Computed properties of Ir2CoCuAl4 (C222)

This crystal was derived from IrCuAl2 (Cmme) by replacing 50% of the Cu by Pt in an ordered pattern, then replacing Pt by Co.

Method
r2SCAN: meta-GGA DFT (our DFT code), gave the structure
HSE06: hybrid DFT (our DFT code), relaxed for itself
PBEsol: plane-wave DFT (our DFT code), relaxed for itself
PBEsol+SOC: plane-wave DFT (VASP), at the r2SCAN geometry

Computing times, on virtual CPUs of a shared AMD EPYC server
Method | k-points | One run
r2SCAN (our DFT code) | 9×9×8 | 2.2 min on 2 CPUs
PBEsol (our DFT code) | 9×9×8 | 2.3 min on 1 CPU
PBEsol+SOC (VASP) | 9×9×8 | not given
TPSS (VASP) | 9×9×8 | not given
HSE06 (our DFT code) | 7×7×7 | 72 s on 8 CPUs
One run is the wall time to compute the 8-atom cell from scratch, at fixed geometry with those k-points, plus any analysis of its bands, orbitals and charges, which differs between methods.

r2SCAN tends to overstate a metal's moments. HSE06 tends to make a metal's bands too wide and its moments too large, so a GGA is often nearer to measurement. The density of states is a broadened average over interpolated bands, and can be 20% or more from the value at the Fermi level itself. The spins were started parallel, and another order may lie lower.

Structure
The crystal is orthorhombic (C222). Its primitive cell in POSCAR format:
Ir2CoCuAl4
1.0
2.5492 -4.0346 0
2.5492 4.0346 0
0 0 5.1608
Al Co Cu Ir
4 1 1 2
Direct
0.75 0.75 0.5
0.25 0.25 0.5
0.25 0.75 0.8284
0.75 0.25 0.1716
0.75 0.75 0
0.25 0.25 0
0.25 0.75 0.3195
0.75 0.25 0.6805

Stability
At 0 K, r2SCAN finds it unstable, with imaginary vibration at the zone centre (down to 549i cm⁻¹), though PBEsol finds no imaginary vibration at the zone centre.

Properties
Property | r2SCAN | HSE06 | PBEsol | PBEsol+SOC
Formation energy (eV/atom) | −0.656 | −0.787 | −0.595 | n/a
Spin moment per atom (μB) | 0.22 | 0.24 | 0.15 | 0.15
Volume per atom (Å³) | 13.27 | 13.38 | 13.08 | n/a
Bulk modulus (GPa) | n/a | n/a | 192 | n/a
Density of states at E_F (states/eV per atom) | 0.28 | 0.10 | 0.58 | 0.60
Shear modulus (GPa) | n/a | n/a | 87 | n/a

It has no band gap in r2SCAN. It has none in HSE06 either. r2SCAN-L in the program VASP has no result, as it failed a test of convergence.